Relaxed structures: In2Al2AsSb3

One point defect at a time was put into In2Al2AsSb3: Al vacancy (next to 2 As and 2 Sb); Al-on-As antisite. The perfect cell has 32 atoms. Its lattice was held, and the atoms relaxed.

In2Al2AsSb3 (P1), relaxed in r2SCAN:
32
Lattice="-5.9994 -2.1994 -7.5272 -7.3354 6.6044 0.0004 1.3344 8.8062 -7.5307" pbc="T T T"
Sb -11.408 11.011 -13.599
In -8.604 11.01 -13.249
Sb -7.906 8.809 -11.632
Al -5.269 4.404 -11.25
Al -5.27 8.807 -11.251
Sb -4.57 2.203 -9.916
Sb -4.57 6.606 -9.916
Sb -4.571 11.008 -9.917
Al -9.298 4.404 -9.321
Al -1.963 6.604 -9.322
Al -9.298 8.806 -9.321
As -8.773 2.203 -8.13
As -8.774 6.606 -8.131
As -1.439 8.806 -8.133
As -8.774 11.008 -8.132
In -6.17 2.203 -7.597
In -6.17 6.606 -7.597
In 1.164 8.806 -7.599
In -6.171 11.008 -7.598
Sb -5.408 0.003 -6.07
Sb -5.408 4.405 -6.071
Sb -5.409 8.808 -6.071
In -2.604 4.404 -5.72
In -9.939 6.606 -5.719
In -2.605 8.806 -5.721
Sb -1.906 2.203 -4.104
Sb -9.241 4.405 -4.102
Sb -1.906 6.606 -4.104
Al -6.604 4.403 -3.721
Al -6.605 8.806 -3.722
Sb -5.905 6.605 -2.387
Al -3.298 2.2 -1.793

A neutral Al vacancy (next to 2 As and 2 Sb) in In2Al2AsSb3 (P1), 32-atom cell, relaxed in r2SCAN:
31
Lattice="-5.9994 -2.1994 -7.5272 -7.3354 6.6044 0.0004 1.3344 8.8062 -7.5307" pbc="T T T"
Sb -11.415 10.989 -13.66
In -8.593 11.099 -13.212
Sb -7.888 8.815 -11.593
Sb -8.136 13.206 -11.378
Al -5.227 4.431 -11.266
Al -5.224 8.793 -11.219
Sb -4.541 2.191 -9.941
Sb -4.338 6.591 -9.941
Sb -4.576 11.037 -9.903
Al -9.284 4.404 -9.354
Al -9.26 8.737 -9.241
As -1.505 8.859 -8.244
As -8.854 10.944 -8.223
As -8.757 2.274 -8.107
As -8.72 6.534 -8.116
In -6.076 6.596 -7.687
In -6.149 2.237 -7.616
In 1.049 8.854 -7.613
In -6.292 10.961 -7.639
Sb -5.369 0.025 -6.067
Sb -5.369 8.787 -6.068
Sb -5.416 4.419 -6.018
In -2.567 4.349 -5.795
In -2.534 8.877 -5.817
In -9.895 6.509 -5.691
Sb -1.89 6.612 -4.162
Sb -1.937 2.181 -4.072
Al -6.771 4.408 -3.69
Al -6.633 8.796 -3.729
Sb -5.928 6.593 -2.377
Al -3.281 2.271 -1.693

A neutral Al vacancy (next to 2 As and 2 Sb) in In2Al2AsSb3 (P1), 32-atom cell, relaxed in PBEsol:
31
Lattice="-5.9696 -2.1938 -7.4819 -7.306 6.5866 0.0063 1.3351 8.7824 -7.4907" pbc="T T T"
Sb -11.355 10.954 -13.576
In -8.543 11.086 -13.103
Sb -7.844 8.78 -11.53
Al -5.189 4.455 -11.179
Sb -8.158 13.174 -11.218
Al -5.183 8.724 -11.127
Sb -4.519 2.191 -9.887
Sb -4.555 11.003 -9.857
Sb -4.182 6.563 -9.844
Al -9.24 4.39 -9.299
Al -9.217 8.724 -9.181
As -1.505 8.781 -8.253
As -8.835 10.98 -8.226
As -8.674 6.518 -8.058
As -8.717 2.267 -8.037
In -6.032 6.573 -7.676
In -6.112 2.235 -7.562
In 1.04 8.825 -7.569
In -6.276 10.933 -7.604
Sb -5.341 0.014 -6.025
Sb -5.387 4.42 -5.974
Sb -5.344 8.761 -6.047
In -2.543 4.351 -5.781
In -2.517 8.851 -5.812
In -9.844 6.463 -5.637
Sb -1.942 2.181 -4.066
Sb -1.876 6.605 -4.147
Al -6.782 4.395 -3.667
Al -6.613 8.771 -3.706
Sb -5.912 6.569 -2.36
Al -3.266 2.26 -1.681

A neutral Al-on-As antisite in In2Al2AsSb3 (P1), 32-atom cell, relaxed in r2SCAN:
32
Lattice="-5.9994 -2.1994 -7.5272 -7.3354 6.6044 0.0004 1.3344 8.8062 -7.5307" pbc="T T T"
Sb -11.441 11.011 -13.568
In -8.63 11.023 -13.299
Sb -7.924 8.831 -11.638
Al -5.289 8.798 -11.276
Al -5.311 4.41 -11.232
Sb -4.525 2.207 -9.953
Sb -4.57 6.608 -9.924
Sb -4.559 10.99 -9.938
Al -9.266 4.542 -9.255
Al -1.963 6.562 -9.306
Al -9.27 8.856 -9.305
Al -8.81 2.198 -8.17
As -8.759 6.703 -8.112
As -1.435 8.712 -8.124
As -8.776 11.013 -8.1
In -6.165 2.187 -7.676
In -6.154 6.606 -7.59
In 1.17 8.79 -7.613
In -6.157 11.023 -7.613
Sb -5.399 -0.002 -6.091
Sb -5.413 4.376 -6.09
Sb -5.406 8.817 -6.075
In -2.609 4.41 -5.685
In -9.925 6.579 -5.71
In -2.604 8.827 -5.726
Sb -1.928 2.179 -4.097
Sb -9.245 4.376 -4.077
Sb -1.944 6.637 -4.085
Al -6.593 4.403 -3.723
Al -6.62 8.813 -3.731
Sb -5.886 6.619 -2.395
Al -3.267 2.073 -1.741

A neutral Al-on-As antisite in In2Al2AsSb3 (P1), 32-atom cell, relaxed in PBEsol:
32
Lattice="-5.9696 -2.1938 -7.4819 -7.306 6.5866 0.0063 1.3351 8.7824 -7.4907" pbc="T T T"
Sb -11.377 10.981 -13.489
In -8.579 10.996 -13.225
Sb -7.889 8.808 -11.579
Al -5.282 4.394 -11.162
Al -5.261 8.769 -11.22
Sb -4.497 2.2 -9.885
Sb -4.543 6.592 -9.868
Sb -4.538 10.954 -9.887
Al -1.945 6.542 -9.254
Al -9.228 4.531 -9.189
Al -9.221 8.835 -9.246
Al -8.767 2.191 -8.136
As -8.711 6.686 -8.057
As -1.421 8.686 -8.073
As -8.731 10.984 -8.043
In -6.154 2.18 -7.628
In 1.173 8.768 -7.573
In -6.123 10.994 -7.57
In -6.117 6.584 -7.541
Sb -5.36 0.002 -6.063
Sb -5.377 4.357 -6.06
Sb -5.381 8.794 -6.038
In -9.874 6.562 -5.668
In -2.593 8.8 -5.691
In -2.591 4.402 -5.648
Sb -1.931 2.177 -4.067
Sb -9.2 4.362 -4.053
Sb -1.939 6.619 -4.055
Al -6.556 4.392 -3.7
Al -6.6 8.794 -3.701
Sb -5.862 6.604 -2.378
Al -3.266 2.066 -1.72
